Orthorhombic SnGePb6 from first principles

SnGePb6 was modelled from SnGeSi6 (Pm; itself made from Si by substitution) by replacing Si by Pb.

We optimised the atoms and lattice with plane-wave PBEsol in VASP, keeping the symmetry. For comparison we relaxed it with the machine-learned potential MACE-MPA-0.

Computing times, on virtual CPUs of a shared server
Method | k-points | One run
PBEsol (VASP) | 5×7×5 | not given
r2SCAN (GPAW) | 5×7×5 | 5.3 min on 8 CPUs
MACE-MPA-0 | n/a | under 1 s on 1 CPU
One run is the wall time to compute the 8-atom cell from scratch, at fixed geometry with those k-points, plus any analysis of its bands, orbitals and charges, which differs between methods.

An atom moved by 1.8 Å as the cell relaxed, so its bonds may not be those that it was built with. The cell's proportions changed by 36% as it relaxed. The density of states is a broadened average over interpolated bands, and can be 20% or more from the value at the Fermi level itself.

The crystal is orthorhombic (Amm2). Its primitive cell in extended XYZ format, in Å:
8
Lattice="0 6.9089 0.6285 5.0612 0 0 0 -2.8449 -7.0147" pbc="T T T"
Pb 0 2.072 -1.647
Pb 0 5.576 -1.879
Pb 2.531 0.762 -3.652
Pb 2.531 0.151 -0.369
Pb 2.531 3.926 -0.144
Pb 2.531 3.918 -3.483
Ge 0 4.437 -5.086
Sn 0 0.292 -5.463

Formation energy (eV/atom): PBEsol gives 0.103, MACE-MPA-0 gives 0.103
Volume per atom (Å³): PBEsol gives 29.53, MACE-MPA-0 gives 32.21
Bulk modulus (GPa): MACE-MPA-0 gives 30
Density of states at E_F (states/eV per atom): PBEsol gives 0.48

It has no band gap in PBEsol. With 6×10×6 k-points in place of 5×7×5, PBEsol gives a density of states at E_F of 0.52 states/eV per atom. Local-orbital LDA in the program CP2K has no result, as it relaxes the crystal to another structure.

At 0 K, MACE-MPA-0 finds no imaginary vibration in a supercell of 64 atoms. In PBEsol it is unstable against its elements.